Relaxed structures: TaTiSi2

Biaxial strain was applied to TaTiSi2 in the (001) plane. Positive strain is tensile. Indices refer to the conventional cell of the ordered crystal (Cmmm). The atoms and the rest of the lattice relaxed, so that the only stress is the imposed one.

TaTiSi2 (Cmmm), relaxed in PBEsol (VASP):
{"group": "Cmmm", "cell": {"a": 3.539, "b": 4.493, "c": 7.497}, "sites": [["Si", "4k", 0, 0, 0.2567], ["Ta", "2b", 0, 0.5, 0], ["Ti", "2c", 0, 0.5, 0.5]]}

TaTiSi2 (Cmmm), relaxed in RPBE (SIESTA):
{"group": "Cmmm", "cell": {"a": 3.595, "b": 4.612, "c": 7.561}, "sites": [["Si", "4k", 0, 0, 0.2553], ["Ta", "2b", 0, 0.5, 0], ["Ti", "2c", 0, 0.5, 0.5]]}

TaTiSi2 (Cmmm), -1% biaxial strain in the (001) plane, relaxed in PBEsol (VASP):
{"group": "Cmmm", "cell": {"a": 3.503, "b": 4.448, "c": 7.572}, "sites": [["Si", "4k", 0, 0, 0.2566], ["Ta", "2b", 0, 0.5, 0], ["Ti", "2c", 0, 0.5, 0.5]]}

TaTiSi2 (Cmmm), -1% biaxial strain in the (001) plane, relaxed in PBE (GPAW):
{"group": "Cmmm", "cell": {"a": 3.539, "b": 4.528, "c": 7.611}, "sites": [["Si", "4k", 0, 0, 0.2561], ["Ta", "2b", 0, 0.5, 0], ["Ti", "2c", 0, 0.5, 0.5]]}

TaTiSi2 (Cmmm), -2% biaxial strain in the (001) plane, relaxed in PBEsol (VASP):
{"group": "Cmmm", "cell": {"a": 3.468, "b": 4.403, "c": 7.652}, "sites": [["Si", "4k", 0, 0, 0.2566], ["Ta", "2b", 0, 0.5, 0], ["Ti", "2c", 0, 0.5, 0.5]]}

TaTiSi2 (Cmmm), -2% biaxial strain in the (001) plane, relaxed in PBE (GPAW):
{"group": "Cmmm", "cell": {"a": 3.503, "b": 4.482, "c": 7.69}, "sites": [["Si", "4k", 0, 0, 0.256], ["Ta", "2b", 0, 0.5, 0], ["Ti", "2c", 0, 0.5, 0.5]]}

TaTiSi2 (Cmmm), -3% biaxial strain in the (001) plane, relaxed in PBEsol (VASP):
{"group": "Cmmm", "cell": {"a": 3.432, "b": 4.358, "c": 7.732}, "sites": [["Si", "4k", 0, 0, 0.2565], ["Ta", "2b", 0, 0.5, 0], ["Ti", "2c", 0, 0.5, 0.5]]}

TaTiSi2 (Cmmm), -3% biaxial strain in the (001) plane, relaxed in PBE (GPAW):
{"group": "Cmmm", "cell": {"a": 3.468, "b": 4.436, "c": 7.769}, "sites": [["Si", "4k", 0, 0, 0.256], ["Ta", "2b", 0, 0.5, 0], ["Ti", "2c", 0, 0.5, 0.5]]}

TaTiSi2 (Cmmm), -3% biaxial strain in the (001) plane, relaxed in RPBE (SIESTA):
{"group": "Cmmm", "cell": {"a": 3.487, "b": 4.474, "c": 7.785}, "sites": [["Si", "4k", 0, 0, 0.2554], ["Ta", "2b", 0, 0.5, 0], ["Ti", "2c", 0, 0.5, 0.5]]}

TaTiSi2 (Cmmm), -3% biaxial strain in the (001) plane, other dimensions held, relaxed in PBEsol (VASP):
{"group": "Cmmm", "cell": {"a": 3.432, "b": 4.358, "c": 7.497}, "sites": [["Si", "4k", 0, 0, 0.2576], ["Ta", "2b", 0, 0.5, 0], ["Ti", "2c", 0, 0.5, 0.5]]}

TaTiSi2 (Cmmm), -3% biaxial strain in the (001) plane, other dimensions held, relaxed in PBE (GPAW):
{"group": "Cmmm", "cell": {"a": 3.468, "b": 4.436, "c": 7.538}, "sites": [["Si", "4k", 0, 0, 0.2571], ["Ta", "2b", 0, 0.5, 0], ["Ti", "2c", 0, 0.5, 0.5]]}
